Relaxed structures: Hf3S2Se2Te2

In Hf3S2Se2Te2, every Hf atom was replaced by Ge, Zr or Sn. Each began in the structure of Hf3S2Se2Te2, and the atoms and the lattice relaxed within its symmetry.

Hf3S2Se2Te2 (P3m1), relaxed in r2SCAN+rVV10 (our DFT code):
{"group": "P3m1", "cell": {"a": 3.775, "c": 18.989}, "sites": [["Hf", "1c", "2/3", "1/3", 0.0149], ["Hf", "1c", "2/3", "1/3", 0.3233], ["Hf", "1c", "2/3", "1/3", 0.6617], ["S", "1a", 0, 0, 0.0833], ["S", "1b", "1/3", "2/3", 0.5907], ["Se", "1a", 0, 0, 0.7446], ["Se", "1b", "1/3", "2/3", 0.2441], ["Te", "1a", 0, 0, 0.4216], ["Te", "1b", "1/3", "2/3", 0.9158]]}

Hf3S2Se2Te2 (P3m1), relaxed in LDA (VASP):
{"group": "P3m1", "cell": {"a": 3.668, "c": 18.456}, "sites": [["Hf", "1c", "2/3", "1/3", 0.0145], ["Hf", "1c", "2/3", "1/3", 0.3233], ["Hf", "1c", "2/3", "1/3", 0.6621], ["S", "1a", 0, 0, 0.086], ["S", "1b", "1/3", "2/3", 0.5876], ["Se", "1a", 0, 0, 0.7487], ["Se", "1b", "1/3", "2/3", 0.2405], ["Te", "1a", 0, 0, 0.4266], ["Te", "1b", "1/3", "2/3", 0.9107]]}

Hf3S2Se2Te2 (P3m1), relaxed in vdW-DF3-opt1 (Quantum ESPRESSO):
{"group": "P3m1", "cell": {"a": 3.728, "c": 18.814}, "sites": [["Hf", "1c", "2/3", "1/3", 0.0147], ["Hf", "1c", "2/3", "1/3", 0.3232], ["Hf", "1c", "2/3", "1/3", 0.6619], ["S", "1a", 0, 0, 0.0848], ["S", "1b", "1/3", "2/3", 0.589], ["Se", "1a", 0, 0, 0.7468], ["Se", "1b", "1/3", "2/3", 0.2421], ["Te", "1a", 0, 0, 0.4244], ["Te", "1b", "1/3", "2/3", 0.9132]]}

Hf3S2Se2Te2 (P3m1), relaxed in r2SCAN+rVV10+SOC (our DFT code):
{"group": "P3m1", "cell": {"a": 3.775, "c": 18.977}, "sites": [["Hf", "1c", "2/3", "1/3", 0.0149], ["Hf", "1c", "2/3", "1/3", 0.3233], ["Hf", "1c", "2/3", "1/3", 0.6617], ["S", "1a", 0, 0, 0.0833], ["S", "1b", "1/3", "2/3", 0.5906], ["Se", "1a", 0, 0, 0.7446], ["Se", "1b", "1/3", "2/3", 0.2441], ["Te", "1a", 0, 0, 0.4216], ["Te", "1b", "1/3", "2/3", 0.9158]]}

Hf3S2Se2Te2 (P3m1), relaxed in optB88-vdW (CP2K):
{"group": "P3m1", "cell": {"a": 3.787, "c": 18.945}, "sites": [["Hf", "1c", "2/3", "1/3", 0.0166], ["Hf", "1c", "2/3", "1/3", 0.3229], ["Hf", "1c", "2/3", "1/3", 0.6604], ["S", "1a", 0, 0, 0.085], ["S", "1b", "1/3", "2/3", 0.5892], ["Se", "1a", 0, 0, 0.7443], ["Se", "1b", "1/3", "2/3", 0.2428], ["Te", "1a", 0, 0, 0.4227], ["Te", "1b", "1/3", "2/3", 0.9161]]}

Ge3S2Se2Te2 (P3m1), relaxed in r2SCAN+rVV10 (our DFT code):
{"group": "P3m1", "cell": {"a": 3.548, "c": 19.243}, "sites": [["Ge", "1c", "2/3", "1/3", 0.0192], ["Ge", "1c", "2/3", "1/3", 0.3195], ["Ge", "1c", "2/3", "1/3", 0.6619], ["S", "1a", 0, 0, 0.0879], ["S", "1b", "1/3", "2/3", 0.5909], ["Se", "1a", 0, 0, 0.7399], ["Se", "1b", "1/3", "2/3", 0.2433], ["Te", "1a", 0, 0, 0.4256], ["Te", "1b", "1/3", "2/3", 0.9118]]}

Ge3S2Se2Te2 (P3m1), relaxed in rVV10 (our DFT code):
{"group": "P3m1", "cell": {"a": 3.605, "c": 19.612}, "sites": [["Ge", "1c", "2/3", "1/3", 0.0242], ["Ge", "1c", "2/3", "1/3", 0.3153], ["Ge", "1c", "2/3", "1/3", 0.6612], ["S", "1a", 0, 0, 0.0926], ["S", "1b", "1/3", "2/3", 0.589], ["Se", "1a", 0, 0, 0.7408], ["Se", "1b", "1/3", "2/3", 0.2393], ["Te", "1a", 0, 0, 0.4373], ["Te", "1b", "1/3", "2/3", 0.9003]]}

Ge3S2Se2Te2 (P3m1), relaxed in LDA (VASP):
{"group": "P3m1", "cell": {"a": 3.499, "c": 18.344}, "sites": [["Ge", "1c", "2/3", "1/3", 0.0216], ["Ge", "1c", "2/3", "1/3", 0.3179], ["Ge", "1c", "2/3", "1/3", 0.6614], ["S", "1a", 0, 0, 0.0945], ["S", "1b", "1/3", "2/3", 0.5859], ["Se", "1a", 0, 0, 0.7447], ["Se", "1b", "1/3", "2/3", 0.2369], ["Te", "1a", 0, 0, 0.4326], ["Te", "1b", "1/3", "2/3", 0.9045]]}

Ge3S2Se2Te2 (P3m1), relaxed in vdW-DF3-opt1 (Quantum ESPRESSO):
{"group": "P3m1", "cell": {"a": 3.535, "c": 18.88}, "sites": [["Ge", "1c", "2/3", "1/3", 0.0223], ["Ge", "1c", "2/3", "1/3", 0.3175], ["Ge", "1c", "2/3", "1/3", 0.6614], ["S", "1a", 0, 0, 0.0934], ["S", "1b", "1/3", "2/3", 0.5872], ["Se", "1a", 0, 0, 0.7429], ["Se", "1b", "1/3", "2/3", 0.2386], ["Te", "1a", 0, 0, 0.4334], ["Te", "1b", "1/3", "2/3", 0.9033]]}

Zr3S2Se2Te2 (P3m1), relaxed in r2SCAN+rVV10 (our DFT code):
{"group": "P3m1", "cell": {"a": 3.809, "c": 18.942}, "sites": [["S", "1a", 0, 0, 0.0836], ["S", "1b", "1/3", "2/3", 0.5902], ["Se", "1a", 0, 0, 0.7456], ["Se", "1b", "1/3", "2/3", 0.2434], ["Te", "1a", 0, 0, 0.423], ["Te", "1b", "1/3", "2/3", 0.9143], ["Zr", "1c", "2/3", "1/3", 0.0151], ["Zr", "1c", "2/3", "1/3", 0.3231], ["Zr", "1c", "2/3", "1/3", 0.6617]]}

Zr3S2Se2Te2 (P3m1), relaxed in rVV10 (our DFT code):
{"group": "P3m1", "cell": {"a": 3.837, "c": 18.926}, "sites": [["S", "1a", 0, 0, 0.0848], ["S", "1b", "1/3", "2/3", 0.5889], ["Se", "1a", 0, 0, 0.7472], ["Se", "1b", "1/3", "2/3", 0.2416], ["Te", "1a", 0, 0, 0.425], ["Te", "1b", "1/3", "2/3", 0.9126], ["Zr", "1c", "2/3", "1/3", 0.0157], ["Zr", "1c", "2/3", "1/3", 0.3229], ["Zr", "1c", "2/3", "1/3", 0.6613]]}

Zr3S2Se2Te2 (P3m1), relaxed in LDA (VASP):
{"group": "P3m1", "cell": {"a": 3.7, "c": 18.363}, "sites": [["S", "1a", 0, 0, 0.0866], ["S", "1b", "1/3", "2/3", 0.5867], ["Se", "1a", 0, 0, 0.7503], ["Se", "1b", "1/3", "2/3", 0.2394], ["Te", "1a", 0, 0, 0.4284], ["Te", "1b", "1/3", "2/3", 0.9087], ["Zr", "1c", "2/3", "1/3", 0.0143], ["Zr", "1c", "2/3", "1/3", 0.3234], ["Zr", "1c", "2/3", "1/3", 0.6623]]}

Zr3S2Se2Te2 (P3m1), relaxed in vdW-DF3-opt1 (Quantum ESPRESSO):
{"group": "P3m1", "cell": {"a": 3.755, "c": 18.723}, "sites": [["S", "1a", 0, 0, 0.0853], ["S", "1b", "1/3", "2/3", 0.588], ["Se", "1a", 0, 0, 0.7482], ["Se", "1b", "1/3", "2/3", 0.2411], ["Te", "1a", 0, 0, 0.4263], ["Te", "1b", "1/3", "2/3", 0.9112], ["Zr", "1c", "2/3", "1/3", 0.0147], ["Zr", "1c", "2/3", "1/3", 0.3233], ["Zr", "1c", "2/3", "1/3", 0.6619]]}

Sn3S2Se2Te2 (P3m1), relaxed in r2SCAN+rVV10 (our DFT code):
{"group": "P3m1", "cell": {"a": 3.857, "c": 18.991}, "sites": [["S", "1a", 0, 0, 0.0884], ["S", "1b", "1/3", "2/3", 0.5879], ["Se", "1a", 0, 0, 0.7447], ["Se", "1b", "1/3", "2/3", 0.241], ["Sn", "1c", "2/3", "1/3", 0.0137], ["Sn", "1c", "2/3", "1/3", 0.3236], ["Sn", "1c", "2/3", "1/3", 0.6625], ["Te", "1a", 0, 0, 0.4215], ["Te", "1b", "1/3", "2/3", 0.9167]]}

Sn3S2Se2Te2 (P3m1), relaxed in rVV10 (our DFT code):
{"group": "P3m1", "cell": {"a": 3.936, "c": 18.651}, "sites": [["S", "1a", 0, 0, 0.0939], ["S", "1b", "1/3", "2/3", 0.5837], ["Se", "1a", 0, 0, 0.7485], ["Se", "1b", "1/3", "2/3", 0.2357], ["Sn", "1c", "2/3", "1/3", 0.0159], ["Sn", "1c", "2/3", "1/3", 0.3221], ["Sn", "1c", "2/3", "1/3", 0.662], ["Te", "1a", 0, 0, 0.4266], ["Te", "1b", "1/3", "2/3", 0.9117]]}

Sn3S2Se2Te2 (P3m1), relaxed in LDA (VASP):
{"group": "P3m1", "cell": {"a": 3.804, "c": 18.091}, "sites": [["S", "1a", 0, 0, 0.0955], ["S", "1b", "1/3", "2/3", 0.5826], ["Se", "1a", 0, 0, 0.7498], ["Se", "1b", "1/3", "2/3", 0.234], ["Sn", "1c", "2/3", "1/3", 0.0161], ["Sn", "1c", "2/3", "1/3", 0.3217], ["Sn", "1c", "2/3", "1/3", 0.6622], ["Te", "1a", 0, 0, 0.4273], ["Te", "1b", "1/3", "2/3", 0.9108]]}

Sn3S2Se2Te2 (P3m1), relaxed in vdW-DF3-opt1 (Quantum ESPRESSO):
{"group": "P3m1", "cell": {"a": 3.85, "c": 18.471}, "sites": [["S", "1a", 0, 0, 0.0939], ["S", "1b", "1/3", "2/3", 0.5836], ["Se", "1a", 0, 0, 0.7485], ["Se", "1b", "1/3", "2/3", 0.2359], ["Sn", "1c", "2/3", "1/3", 0.0157], ["Sn", "1c", "2/3", "1/3", 0.3222], ["Sn", "1c", "2/3", "1/3", 0.6621], ["Te", "1a", 0, 0, 0.4265], ["Te", "1b", "1/3", "2/3", 0.9118]]}

Sn3S2Se2Te2 (P3m1), relaxed in r2SCAN+rVV10+SOC (our DFT code):
{"group": "P3m1", "cell": {"a": 3.857, "c": 18.997}, "sites": [["S", "1a", 0, 0, 0.0885], ["S", "1b", "1/3", "2/3", 0.5879], ["Se", "1a", 0, 0, 0.7446], ["Se", "1b", "1/3", "2/3", 0.241], ["Sn", "1c", "2/3", "1/3", 0.0139], ["Sn", "1c", "2/3", "1/3", 0.3235], ["Sn", "1c", "2/3", "1/3", 0.6624], ["Te", "1a", 0, 0, 0.4218], ["Te", "1b", "1/3", "2/3", 0.9164]]}

Sn3S2Se2Te2 (P3m1), relaxed in optB88-vdW (CP2K):
{"group": "P3m1", "cell": {"a": 3.958, "c": 18.771}, "sites": [["S", "1a", 0, 0, 0.0946], ["S", "1b", "1/3", "2/3", 0.5837], ["Se", "1a", 0, 0, 0.7462], ["Se", "1b", "1/3", "2/3", 0.2362], ["Sn", "1c", "2/3", "1/3", 0.0172], ["Sn", "1c", "2/3", "1/3", 0.3214], ["Sn", "1c", "2/3", "1/3", 0.6612], ["Te", "1a", 0, 0, 0.4242], ["Te", "1b", "1/3", "2/3", 0.9153]]}

Ge3S2Se2Te2 (P3m1), held on the lattice of Hf3S2Se2Te2, relaxed in r2SCAN+rVV10 (our DFT code):
{"group": "P3m1", "cell": {"a": 3.775, "c": 18.994}, "sites": [["Ge", "1c", "2/3", "1/3", 0.0169], ["Ge", "1c", "2/3", "1/3", 0.3218], ["Ge", "1c", "2/3", "1/3", 0.6614], ["S", "1a", 0, 0, 0.0855], ["S", "1b", "1/3", "2/3", 0.5921], ["Se", "1a", 0, 0, 0.7372], ["Se", "1b", "1/3", "2/3", 0.246], ["Te", "1a", 0, 0, 0.4164], ["Te", "1b", "1/3", "2/3", 0.9227]]}

Ge3S2Se2Te2 (P3m1), held on the lattice of Hf3S2Se2Te2, relaxed in rVV10 (our DFT code):
{"group": "P3m1", "cell": {"a": 3.813, "c": 18.962}, "sites": [["Ge", "1c", "2/3", "1/3", 0.0256], ["Ge", "1c", "2/3", "1/3", 0.3191], ["Ge", "1c", "2/3", "1/3", 0.6602], ["S", "1a", 0, 0, 0.0941], ["S", "1b", "1/3", "2/3", 0.587], ["Se", "1a", 0, 0, 0.7404], ["Se", "1b", "1/3", "2/3", 0.2416], ["Te", "1a", 0, 0, 0.4299], ["Te", "1b", "1/3", "2/3", 0.902]]}

Ge3S2Se2Te2 (P3m1), held on the lattice of Hf3S2Se2Te2, relaxed in LDA (VASP):
{"group": "P3m1", "cell": {"a": 3.668, "c": 18.457}, "sites": [["Ge", "1c", "2/3", "1/3", 0.024], ["Ge", "1c", "2/3", "1/3", 0.3179], ["Ge", "1c", "2/3", "1/3", 0.6585], ["S", "1a", 0, 0, 0.0948], ["S", "1b", "1/3", "2/3", 0.5855], ["Se", "1a", 0, 0, 0.7381], ["Se", "1b", "1/3", "2/3", 0.239], ["Te", "1a", 0, 0, 0.4216], ["Te", "1b", "1/3", "2/3", 0.9207]]}

Ge3S2Se2Te2 (P3m1), held on the lattice of Hf3S2Se2Te2, relaxed in vdW-DF3-opt1 (Quantum ESPRESSO):
{"group": "P3m1", "cell": {"a": 3.728, "c": 18.813}, "sites": [["Ge", "1c", "2/3", "1/3", 0.0229], ["Ge", "1c", "2/3", "1/3", 0.3177], ["Ge", "1c", "2/3", "1/3", 0.6597], ["S", "1a", 0, 0, 0.0929], ["S", "1b", "1/3", "2/3", 0.5874], ["Se", "1a", 0, 0, 0.7385], ["Se", "1b", "1/3", "2/3", 0.24], ["Te", "1a", 0, 0, 0.4214], ["Te", "1b", "1/3", "2/3", 0.9193]]}
